Relaxed structures: HgZn3S3Te

In HgZn3S3Te, a fraction x of the Te atoms was replaced by Se. Every composition used one cell of 16 atoms with 2 of these sites, and the atoms and the lattice relaxed.

HgZn3S3Te (Cm), relaxed in PBEsol (VASP):
{"group": "Cm", "cell": {"a": 6.842, "b": 3.955, "c": 13.548, "beta": 99.72}, "sites": [["Hg", "2a", 0.4896, 0, 0.4698], ["S", "2a", 0.1858, 0.5, 0.0587], ["S", "2a", 0.4282, 0, 0.2843], ["S", "2a", 0.4446, 0.5, 0.8324], ["Te", "2a", 0.1945, 0, 0.5842], ["Zn", "2a", 0.0017, 0, 0.0067], ["Zn", "2a", 0.2445, 0.5, 0.2329], ["Zn", "2a", 0.2611, 0, 0.781]]}

HgZn3S3Se (Cm), relaxed in PBEsol (VASP):
{"group": "Cm", "cell": {"a": 6.745, "b": 3.895, "c": 13.217, "beta": 99.79}, "sites": [["Hg", "2a", 0.4948, 0, 0.4828], ["S", "2a", 0.1859, 0.5, 0.0585], ["S", "2a", 0.4309, 0, 0.2917], ["S", "2a", 0.4409, 0.5, 0.8246], ["Se", "2a", 0.1949, 0, 0.5833], ["Zn", "2a", 0.0006, 0, 0.0027], ["Zn", "2a", 0.2462, 0.5, 0.2367], ["Zn", "2a", 0.2558, 0, 0.7697]]}
